Relaxed structures: WO3

Biaxial strain was applied to WO3 in the (111) plane. Positive strain is tensile. The atoms and the rest of the lattice relaxed, so that the only stress is the imposed one.

WO3 (Pm-3m), -1.6% biaxial strain in the (111) plane, relaxed in PBEsol (Quantum ESPRESSO):
{"group": "R-3m", "cell": {"a": 5.299, "c": 6.722}, "sites": [["O", "9d", 0, 0.5, 0.5], ["W", "3a", 0, 0, 0]]}

WO3 (Pm-3m), -0.8% biaxial strain in the (111) plane, relaxed in PBEsol (Quantum ESPRESSO):
{"group": "R-3m", "cell": {"a": 5.342, "c": 6.658}, "sites": [["O", "9d", 0, 0.5, 0.5], ["W", "3a", 0, 0, 0]]}

WO3 (Pm-3m), +0.8% biaxial strain in the (111) plane, relaxed in PBEsol (Quantum ESPRESSO):
{"group": "R-3m", "cell": {"a": 5.428, "c": 6.532}, "sites": [["O", "9d", 0, 0.5, 0.5], ["W", "3a", 0, 0, 0]]}

WO3 (Pm-3m), +1.6% biaxial strain in the (111) plane, relaxed in PBEsol (Quantum ESPRESSO):
{"group": "R-3m", "cell": {"a": 5.471, "c": 6.47}, "sites": [["O", "9d", 0, 0.5, 0.5], ["W", "3a", 0, 0, 0]]}

WO3 (Pm-3m), +1.6% biaxial strain in the (111) plane, other dimensions held, relaxed in PBEsol (Quantum ESPRESSO):
{"group": "R-3m", "cell": {"a": 5.471, "c": 6.595}, "sites": [["O", "9d", 0, 0.5, 0.5], ["W", "3a", 0, 0, 0]]}
